Relaxed structures: BaPt5

In BaPt5, a fraction x of the Pt atoms was replaced by Au. Every composition used one cell of 6 atoms with 5 of these sites, and the atoms and the lattice relaxed.

BaPt5 (P6/mmm), relaxed in WC (GPAW):
{"group": "P6/mmm", "cell": {"a": 5.543, "c": 4.315}, "sites": [["Ba", "1a", 0, 0, 0], ["Pt", "2c", "1/3", "2/3", 0], ["Pt", "3g", 0, 0.5, 0.5]]}

BaPt5 (P6/mmm), relaxed in optPBE-vdW (VASP):
{"group": "P6/mmm", "cell": {"a": 5.632, "c": 4.378}, "sites": [["Ba", "1a", 0, 0, 0], ["Pt", "2c", "1/3", "2/3", 0], ["Pt", "3g", 0, 0.5, 0.5]]}

BaPt5 (P6/mmm), relaxed in r2SCAN+D3(BJ)-ATM (our DFT code):
{"group": "P6/mmm", "cell": {"a": 5.557, "c": 4.311}, "sites": [["Ba", "1a", 0, 0, 0], ["Pt", "2c", "1/3", "2/3", 0], ["Pt", "3g", 0, 0.5, 0.5]]}

BaPt5 (P6/mmm), relaxed in HSE12s (our DFT code):
{"group": "P6/mmm", "cell": {"a": 5.532, "c": 4.329}, "sites": [["Ba", "1a", 0, 0, 0], ["Pt", "2c", "1/3", "2/3", 0], ["Pt", "3g", 0, 0.5, 0.5]]}

BaPt4Au (P-6m2), relaxed in PBEsol (our DFT code):
{"group": "P-6m2", "cell": {"a": 5.549, "c": 4.344}, "sites": [["Au", "1c", "1/3", "2/3", 0], ["Ba", "1a", 0, 0, 0], ["Pt", "1e", "2/3", "1/3", 0], ["Pt", "3k", 0.5012, 0.0025, 0.5]]}

BaPt4Au (P-6m2), relaxed in r2SCAN+D3(BJ)-ATM (our DFT code):
{"group": "P-6m2", "cell": {"a": 5.593, "c": 4.353}, "sites": [["Au", "1c", "1/3", "2/3", 0], ["Ba", "1a", 0, 0, 0], ["Pt", "1e", "2/3", "1/3", 0], ["Pt", "3k", 0.5013, 0.0025, 0.5]]}

BaPt4Au (P-6m2), relaxed in HSE06 (our DFT code):
{"group": "P-6m2", "cell": {"a": 5.609, "c": 4.344}, "sites": [["Au", "1c", "1/3", "2/3", 0], ["Ba", "1a", 0, 0, 0], ["Pt", "1e", "2/3", "1/3", 0], ["Pt", "3k", 0.5011, 0.0022, 0.5]]}

BaPt4Au (P-6m2), relaxed in HSE12s (our DFT code):
{"group": "P-6m2", "cell": {"a": 5.608, "c": 4.338}, "sites": [["Au", "1c", "1/3", "2/3", 0], ["Ba", "1a", 0, 0, 0], ["Pt", "1e", "2/3", "1/3", 0], ["Pt", "3k", 0.5011, 0.0022, 0.5]]}

BaPt2Au3 (Cmmm), relaxed in PBEsol (our DFT code):
{"group": "Cmmm", "cell": {"a": 5.584, "b": 9.812, "c": 4.45}, "sites": [["Au", "2c", 0, 0.5, 0.5], ["Au", "4i", 0, 0.3244, 0], ["Ba", "2a", 0, 0, 0], ["Pt", "4f", 0.25, 0.25, 0.5]]}

BaPt2Au3 (Cmmm), relaxed in WC (GPAW):
{"group": "Cmmm", "cell": {"a": 5.604, "b": 9.893, "c": 4.483}, "sites": [["Au", "2c", 0, 0.5, 0.5], ["Au", "4i", 0, 0.3239, 0], ["Ba", "2a", 0, 0, 0], ["Pt", "4f", 0.25, 0.25, 0.5]]}

BaPt2Au3 (Cmmm), relaxed in optPBE-vdW (VASP):
{"group": "Cmmm", "cell": {"a": 5.703, "b": 10.033, "c": 4.55}, "sites": [["Au", "2c", 0, 0.5, 0.5], ["Au", "4i", 0, 0.3238, 0], ["Ba", "2a", 0, 0, 0], ["Pt", "4f", 0.25, 0.25, 0.5]]}

BaPt2Au3 (Cmmm), relaxed in r2SCAN+D3(BJ)-ATM (our DFT code):
{"group": "Cmmm", "cell": {"a": 5.63, "b": 9.883, "c": 4.47}, "sites": [["Au", "2c", 0, 0.5, 0.5], ["Au", "4i", 0, 0.3243, 0], ["Ba", "2a", 0, 0, 0], ["Pt", "4f", 0.25, 0.25, 0.5]]}

BaPt2Au3 (Cmmm), relaxed in HSE06 (our DFT code):
{"group": "Cmmm", "cell": {"a": 5.666, "b": 9.892, "c": 4.49}, "sites": [["Au", "2c", 0, 0.5, 0.5], ["Au", "4i", 0, 0.3243, 0], ["Ba", "2a", 0, 0, 0], ["Pt", "4f", 0.25, 0.25, 0.5]]}

BaPt2Au3 (Cmmm), relaxed in HSE12s (our DFT code):
{"group": "Cmmm", "cell": {"a": 5.67, "b": 9.887, "c": 4.489}, "sites": [["Au", "2c", 0, 0.5, 0.5], ["Au", "4i", 0, 0.3244, 0], ["Ba", "2a", 0, 0, 0], ["Pt", "4f", 0.25, 0.25, 0.5]]}

BaPtAu4 (Cmmm), relaxed in PBEsol (our DFT code):
{"group": "Cmmm", "cell": {"a": 5.714, "b": 9.756, "c": 4.482}, "sites": [["Au", "4f", 0.25, 0.25, 0.5], ["Au", "4i", 0, 0.3404, 0], ["Ba", "2a", 0, 0, 0], ["Pt", "2c", 0, 0.5, 0.5]]}

BaPtAu4 (Cmmm), relaxed in r2SCAN+D3(BJ)-ATM (our DFT code):
{"group": "Cmmm", "cell": {"a": 5.775, "b": 9.826, "c": 4.503}, "sites": [["Au", "4f", 0.25, 0.25, 0.5], ["Au", "4i", 0, 0.3408, 0], ["Ba", "2a", 0, 0, 0], ["Pt", "2c", 0, 0.5, 0.5]]}

BaPtAu4 (Cmmm), relaxed in HSE06 (our DFT code):
{"group": "Cmmm", "cell": {"a": 5.778, "b": 9.857, "c": 4.55}, "sites": [["Au", "4f", 0.25, 0.25, 0.5], ["Au", "4i", 0, 0.3414, 0], ["Ba", "2a", 0, 0, 0], ["Pt", "2c", 0, 0.5, 0.5]]}

BaPtAu4 (Cmmm), relaxed in HSE12s (our DFT code):
{"group": "Cmmm", "cell": {"a": 5.776, "b": 9.863, "c": 4.557}, "sites": [["Au", "4f", 0.25, 0.25, 0.5], ["Au", "4i", 0, 0.3414, 0], ["Ba", "2a", 0, 0, 0], ["Pt", "2c", 0, 0.5, 0.5]]}

BaAu5 (P6/mmm), relaxed in PBEsol (our DFT code):
{"group": "P6/mmm", "cell": {"a": 5.743, "c": 4.5}, "sites": [["Au", "2c", "1/3", "2/3", 0], ["Au", "3g", 0, 0.5, 0.5], ["Ba", "1a", 0, 0, 0]]}

BaAu5 (P6/mmm), relaxed in r2SCAN+D3(BJ)-ATM (our DFT code):
{"group": "P6/mmm", "cell": {"a": 5.83, "c": 4.494}, "sites": [["Au", "2c", "1/3", "2/3", 0], ["Au", "3g", 0, 0.5, 0.5], ["Ba", "1a", 0, 0, 0]]}

BaAu5 (P6/mmm), relaxed in HSE06 (our DFT code):
{"group": "P6/mmm", "cell": {"a": 5.813, "c": 4.589}, "sites": [["Au", "2c", "1/3", "2/3", 0], ["Au", "3g", 0, 0.5, 0.5], ["Ba", "1a", 0, 0, 0]]}

BaAu5 (P6/mmm), relaxed in HSE12s (our DFT code):
{"group": "P6/mmm", "cell": {"a": 5.825, "c": 4.59}, "sites": [["Au", "2c", "1/3", "2/3", 0], ["Au", "3g", 0, 0.5, 0.5], ["Ba", "1a", 0, 0, 0]]}

BaAu5 (P6/mmm), relaxed in WC (SIESTA):
{"group": "P6/mmm", "cell": {"a": 5.789, "c": 4.551}, "sites": [["Au", "2c", "1/3", "2/3", 0], ["Au", "3g", 0, 0.5, 0.5], ["Ba", "1a", 0, 0, 0]]}
